Relaxed structures: AlB2P3

In AlB2P3, every Al atom was replaced by Ga or In. Each began in the structure of AlB2P3, and the atoms and the lattice relaxed within its symmetry.

AlB2P3 (P3m1), relaxed in rev-vdW-DF2 (VASP):
{"group": "P3m1", "cell": {"a": 3.408, "c": 8.627}, "sites": [["Al", "1b", "1/3", "2/3", 0.3291], ["B", "1a", 0, 0, 0.9808], ["B", "1c", "2/3", "1/3", 0.6813], ["P", "1a", 0, 0, 0.7527], ["P", "1b", "1/3", "2/3", 0.0535], ["P", "1c", "2/3", "1/3", 0.4526]]}

AlB2P3 (P3m1), relaxed in HISS (our DFT code):
{"group": "P3m1", "cell": {"a": 3.386, "c": 8.572}, "sites": [["Al", "1b", "1/3", "2/3", 0.3295], ["B", "1a", 0, 0, 0.9809], ["B", "1c", "2/3", "1/3", 0.6812], ["P", "1a", 0, 0, 0.7527], ["P", "1b", "1/3", "2/3", 0.0535], ["P", "1c", "2/3", "1/3", 0.4521]]}

GaB2P3 (P3m1), relaxed in rev-vdW-DF2 (VASP):
{"group": "P3m1", "cell": {"a": 3.413, "c": 8.551}, "sites": [["B", "1a", 0, 0, 0.9829], ["B", "1c", "2/3", "1/3", 0.6799], ["Ga", "1b", "1/3", "2/3", 0.329], ["P", "1a", 0, 0, 0.7525], ["P", "1b", "1/3", "2/3", 0.0552], ["P", "1c", "2/3", "1/3", 0.4505]]}

GaB2P3 (P3m1), relaxed in HISS (our DFT code):
{"group": "P3m1", "cell": {"a": 3.392, "c": 8.489}, "sites": [["B", "1a", 0, 0, 0.983], ["B", "1c", "2/3", "1/3", 0.6798], ["Ga", "1b", "1/3", "2/3", 0.3294], ["P", "1a", 0, 0, 0.7524], ["P", "1b", "1/3", "2/3", 0.0556], ["P", "1c", "2/3", "1/3", 0.4497]]}

InB2P3 (P3m1), unstable to distortion according to a learned potential, relaxed in r2SCAN (our DFT code):
{"group": "P3m1", "cell": {"a": 3.143, "c": 11.237}, "sites": [["B", "1a", 0, 0, 0.9523], ["B", "1c", "2/3", "1/3", 0.7161], ["In", "1b", "1/3", "2/3", 0.2483], ["P", "1a", 0, 0, 0.7774], ["P", "1b", "1/3", "2/3", 0.0106], ["P", "1c", "2/3", "1/3", 0.5454]]}

InB2P3 (P3m1), unstable to distortion according to a learned potential, relaxed in PBEsol (our DFT code):
{"group": "P3m1", "cell": {"a": 3.131, "c": 10.744}, "sites": [["B", "1a", 0, 0, 0.9557], ["B", "1c", "2/3", "1/3", 0.71], ["In", "1b", "1/3", "2/3", 0.2646], ["P", "1a", 0, 0, 0.7729], ["P", "1b", "1/3", "2/3", 0.0159], ["P", "1c", "2/3", "1/3", 0.5309]]}

InB2P3 (P3m1), unstable to distortion according to a learned potential, relaxed in rev-vdW-DF2 (VASP):
{"group": "P3m1", "cell": {"a": 3.148, "c": 11.091}, "sites": [["B", "1a", 0, 0, 0.9532], ["B", "1c", "2/3", "1/3", 0.7136], ["In", "1b", "1/3", "2/3", 0.2554], ["P", "1a", 0, 0, 0.7757], ["P", "1b", "1/3", "2/3", 0.0122], ["P", "1c", "2/3", "1/3", 0.54]]}

InB2P3 (P3m1), unstable to distortion according to a learned potential, relaxed in HSE06 (our DFT code):
{"group": "P3m1", "cell": {"a": 3.132, "c": 11.195}, "sites": [["B", "1a", 0, 0, 0.9524], ["B", "1c", "2/3", "1/3", 0.7161], ["In", "1b", "1/3", "2/3", 0.2482], ["P", "1a", 0, 0, 0.7775], ["P", "1b", "1/3", "2/3", 0.011], ["P", "1c", "2/3", "1/3", 0.5448]]}

InB2P3 (P3m1), unstable to distortion according to a learned potential, relaxed in HISS (our DFT code):
{"group": "P3m1", "cell": {"a": 3.12, "c": 11.21}, "sites": [["B", "1a", 0, 0, 0.9522], ["B", "1c", "2/3", "1/3", 0.7172], ["In", "1b", "1/3", "2/3", 0.2453], ["P", "1a", 0, 0, 0.7781], ["P", "1b", "1/3", "2/3", 0.0106], ["P", "1c", "2/3", "1/3", 0.5465]]}
